Crystal record: Mn6Zn2BN (P4/mmm)

The starting structure is that of Mn3ZnC (Pm-3m), with C replaced by equal parts of B and N in one ordered arrangement.

The DFT code relaxed the cell in PBE, with the DFT code's soft PAW datasets, plane waves to 420 eV, Gaussian smearing of 0.1 eV. That geometry also served for the hybrid HSE06 and r2SCAN. A copy was also relaxed with the machine-learned potential MACE-MPA-0.

Computing times, on virtual CPUs of a shared Intel Xeon (Granite Rapids) server
Method | k-points | One run
PBE | 8×8×4 | 78 s on 2 CPUs
r2SCAN | 8×8×4 | 2.8 min on 2 CPUs
HSE06 | 5×5×2 | 2.5 min on 4 CPUs
MACE-MPA-0 | n/a | under 1 s on 1 CPU
One run is the wall time to compute the 10-atom cell from scratch, at fixed geometry with those k-points, plus any analysis of its bands, orbitals and charges, which differs between methods.

The density of states is a broadened average over interpolated bands, and can be 20% or more from the value at the Fermi level itself. The formation energy's elemental references include antiferromagnetic fcc Mn. Bulk Mn6Zn2BN was computed with parallel spins. At its relaxed geometry under PBE, the lower of two antiparallel starts ends about 25 meV per magnetic atom higher, and no other order was tried.

The crystal is tetragonal (P4/mmm). Its primitive cell in POSCAR format:
Mn6Zn2BN
1.0
3.9171 0 0
0 3.9171 0
0 0 7.6508
B N Mn Zn
1 1 6 2
Direct
0.5 0.5 0
0.5 0.5 0.5
0.5 0.5 0.7429
0.5 0 0
0 0.5 0
0.5 0.5 0.2571
0.5 0 0.5
0 0.5 0.5
0 0 0.7546
0 0 0.2454

Property | Method and value
Formation energy (eV/atom) | PBE gives −0.086, MACE-MPA-0 gives −0.151
Spin moment per atom (μB) | PBE gives 1.39, HSE06 gives 2.11, r2SCAN gives 1.89
Volume per atom (Å³) | PBE gives 11.74, MACE-MPA-0 gives 11.53
Bulk modulus (GPa) | MACE-MPA-0 gives 138
Density of states at E_F (states/eV per atom) | PBE gives 0.64, r2SCAN gives 0.40

It has no band gap in PBE, and the states at the Fermi level are mainly Mn d.

At 0 K, MACE-MPA-0 finds no imaginary vibration in a supercell of 40 atoms.